Relaxed structures: MoReS2Se2

Biaxial strain was applied to MoReS2Se2 in the (0001) plane. Positive strain is tensile. Indices refer to the conventional cell of the ordered crystal (P-6m2). The atoms and the rest of the lattice relaxed, so that the only stress is the imposed one.

MoReS2Se2 (P-6m2), +0.5% biaxial strain in the (0001) plane, relaxed in rev-vdW-DF2 (VASP):
{"group": "P-6m2", "cell": {"a": 3.192, "c": 12.767}, "sites": [["Mo", "1b", 0, 0, 0.5], ["Re", "1c", "1/3", "2/3", 0], ["S", "2h", "1/3", "2/3", 0.3774], ["Se", "2g", 0, 0, 0.1375]]}

MoReS2Se2 (P-6m2), +1% biaxial strain in the (0001) plane, relaxed in rev-vdW-DF2 (VASP):
{"group": "P-6m2", "cell": {"a": 3.207, "c": 12.705}, "sites": [["Mo", "1b", 0, 0, 0.5], ["Re", "1c", "1/3", "2/3", 0], ["S", "2h", "1/3", "2/3", 0.3772], ["Se", "2g", 0, 0, 0.1372]]}

MoReS2Se2 (P-6m2), +1.5% biaxial strain in the (0001) plane, relaxed in r2SCAN+D3(BJ) (VASP):
{"group": "P-6m2", "cell": {"a": 3.242, "c": 12.527}, "sites": [["Mo", "1b", 0, 0, 0.5], ["Re", "1c", "1/3", "2/3", 0], ["S", "2h", "1/3", "2/3", 0.3777], ["Se", "2g", 0, 0, 0.1339]]}

MoReS2Se2 (P-6m2), +1.5% biaxial strain in the (0001) plane, relaxed in rev-vdW-DF2 (VASP):
{"group": "P-6m2", "cell": {"a": 3.223, "c": 12.643}, "sites": [["Mo", "1b", 0, 0, 0.5], ["Re", "1c", "1/3", "2/3", 0], ["S", "2h", "1/3", "2/3", 0.377], ["Se", "2g", 0, 0, 0.137]]}

MoReS2Se2 (P-6m2), +1.5% biaxial strain in the (0001) plane, other dimensions held, relaxed in r2SCAN+D3(BJ) (VASP):
{"group": "P-6m2", "cell": {"a": 3.242, "c": 12.692}, "sites": [["Mo", "1b", 0, 0, 0.5], ["Re", "1c", "1/3", "2/3", 0], ["S", "2h", "1/3", "2/3", 0.3791], ["Se", "2g", 0, 0, 0.1325]]}

MoReS2Se2 (P-6m2), +1.5% biaxial strain in the (0001) plane, other dimensions held, relaxed in rev-vdW-DF2 (VASP):
{"group": "P-6m2", "cell": {"a": 3.223, "c": 12.83}, "sites": [["Mo", "1b", 0, 0, 0.5], ["Re", "1c", "1/3", "2/3", 0], ["S", "2h", "1/3", "2/3", 0.3787], ["Se", "2g", 0, 0, 0.1353]]}
